Relaxed structures: NiP2

Films of NiP2 with (001) faces were cut to different thicknesses. Each has the bulk's composition, and bare surfaces. The in-plane lattice was held at the bulk's, and all atoms relaxed.

The (001) surface of NiP2 (C2/c), 7.3 Å film, relaxed in r2SCAN (VASP):
9
Lattice="4.2641 -0.0453 0 -0.5845 4.2241 0 0 0 19.4444" pbc="T T F"
P 2.119 1.662 6.647
Ni 2.413 3.815 7.152
P 0.583 0.684 7.891
P 1.307 3.38 8.942
Ni 0.013 1.843 9.722
P 2.983 0.26 10.502
P 3.708 2.956 11.553
Ni 1.293 4.05 12.292
P 2.172 1.978 12.797

The (001) surface of NiP2 (C2/c), 7.3 Å film, relaxed in PBEsol (VASP):
9
Lattice="4.2112 0 0 -0.5329 4.1773 0 0 0 19.4444" pbc="T T F"
P 2.008 1.934 6.626
Ni 2.241 4.068 7.169
P 0.522 0.773 7.798
P 1.321 3.348 8.957
Ni 0.033 1.825 9.722
P 2.956 0.303 10.487
P 3.754 2.878 11.646
Ni 1.503 3.76 12.275
P 2.268 1.717 12.818

The (001) surface of NiP2 (C2/c), 9.7 Å film, relaxed in r2SCAN (VASP):
12
Lattice="4.2641 -0.0453 0 -0.5845 4.2241 0 0 0 21.8674" pbc="T T F"
P 2.017 1.417 6.671
Ni 2.395 3.561 7.132
P 0.449 0.529 7.97
P 1.228 3.266 8.899
Ni -0.003 1.73 9.781
P 2.757 0.26 10.502
P 3.725 3.117 11.365
Ni 1.268 0.61 12.086
P 2.636 2.025 12.968
P 0.02 0.907 13.898
Ni 2.781 3.22 14.735
P 0.702 2.574 15.197

The (001) surface of NiP2 (C2/c), 9.7 Å film, relaxed in PBEsol (VASP):
12
Lattice="4.2112 0 0 -0.5329 4.1773 0 0 0 21.8674" pbc="T T F"
P 2.016 1.452 6.663
Ni 2.375 3.583 7.127
P 0.429 0.522 7.943
P 1.271 3.2 8.907
Ni 0.065 1.668 9.81
P 2.702 0.316 10.489
P 3.745 3.106 11.378
Ni 1.208 0.662 12.058
P 2.575 2.052 12.96
P 0.025 0.877 13.924
Ni 2.815 3.195 14.741
P 0.746 2.569 15.204

The (001) surface of NiP2 (C2/c), 12.1 Å film, relaxed in r2SCAN (VASP):
15
Lattice="4.2641 -0.0453 0 -0.5845 4.2241 0 0 0 24.2905" pbc="T T F"
P 2.044 1.587 6.647
Ni 2.435 3.715 7.117
P 0.506 0.658 7.957
P 1.288 3.404 8.887
Ni 0.071 1.856 9.768
P 2.836 0.383 10.502
P 3.787 3.228 11.337
Ni 1.378 0.641 12.145
P 2.65 2.232 12.954
P -0.079 0.898 13.788
Ni 2.101 3.65 14.523
P 0.884 2.102 15.403
P 2.251 0.624 16.334
Ni 4.002 1.745 17.174
P 0.128 3.919 17.644

The (001) surface of NiP2 (C2/c), 12.1 Å film, relaxed in PBEsol (VASP):
15
Lattice="4.2112 0 0 -0.5329 4.1773 0 0 0 24.2905" pbc="T T F"
P 2.087 1.622 6.658
Ni 2.441 3.748 7.139
P 0.526 0.638 7.93
P 1.357 3.323 8.915
Ni 0.207 1.757 9.83
P 2.811 0.427 10.498
P -0.391 3.206 11.346
Ni 1.368 0.649 12.145
P 2.594 2.27 12.944
P -0.075 0.872 13.793
Ni 1.996 3.719 14.461
P 0.846 2.153 15.376
P 2.211 0.661 16.361
Ni 3.974 1.728 17.151
P 0.116 3.854 17.633

The (001) surface of NiP2 (C2/c), 14.5 Å film, relaxed in r2SCAN (VASP):
18
Lattice="4.2641 -0.0453 0 -0.5845 4.2241 0 0 0 26.7135" pbc="T T F"
P 1.992 1.491 6.653
Ni 2.377 3.627 7.112
P 0.431 0.597 7.958
P 1.215 3.343 8.877
Ni -0.008 1.802 9.762
P 2.756 0.33 10.489
P 3.707 3.176 11.332
Ni 1.289 0.606 12.116
P 2.569 2.18 12.956
P 4.119 0.815 13.758
Ni 2.136 3.57 14.598
P 0.699 2.115 15.381
P 2.261 0.766 16.225
Ni 3.486 2.435 16.952
P 0.596 3.888 17.837
P 2.235 2.718 18.756
Ni 1.315 0.853 19.602
P 3.509 0.156 20.06

The (001) surface of NiP2 (C2/c), 14.5 Å film, relaxed in PBEsol (VASP):
18
Lattice="4.2112 0 0 -0.5329 4.1773 0 0 0 26.7135" pbc="T T F"
P 2.014 1.523 6.668
Ni 2.382 3.646 7.132
P 0.445 0.562 7.948
P 1.286 3.245 8.906
Ni 0.12 1.694 9.824
P 2.74 0.353 10.49
P 3.75 3.135 11.353
Ni 1.293 0.592 12.122
P 2.531 2.187 12.953
P 4.082 0.822 13.761
Ni 2.123 3.568 14.592
P 0.657 2.151 15.36
P 2.236 0.797 16.224
Ni 3.365 2.545 16.889
P 0.545 3.898 17.808
P 2.201 2.724 18.766
Ni 1.337 0.858 19.581
P 3.489 0.224 20.046
